Relaxed structures: Pd

Biaxial strain was applied to pure Pd in the (001) plane. Positive strain is tensile. The atoms and the rest of the lattice relaxed, so that the only stress is the imposed one.

Pd (Fm-3m), -1% biaxial strain in the (001) plane, relaxed in r2SCAN:
{"group": "I4/mmm", "cell": {"a": 2.736, "c": 3.97}, "sites": [["Pd", "2a", 0, 0, 0]]}

Pd (Fm-3m), -2% biaxial strain in the (001) plane, relaxed in r2SCAN:
{"group": "I4/mmm", "cell": {"a": 2.708, "c": 4.034}, "sites": [["Pd", "2a", 0, 0, 0]]}

Pd (Fm-3m), -3% biaxial strain in the (001) plane, relaxed in r2SCAN:
{"group": "I4/mmm", "cell": {"a": 2.681, "c": 4.098}, "sites": [["Pd", "2a", 0, 0, 0]]}

Pd (Fm-3m), -3% biaxial strain in the (001) plane, other dimensions held, relaxed in r2SCAN:
{"group": "I4/mmm", "cell": {"a": 2.681, "c": 3.908}, "sites": [["Pd", "2a", 0, 0, 0]]}
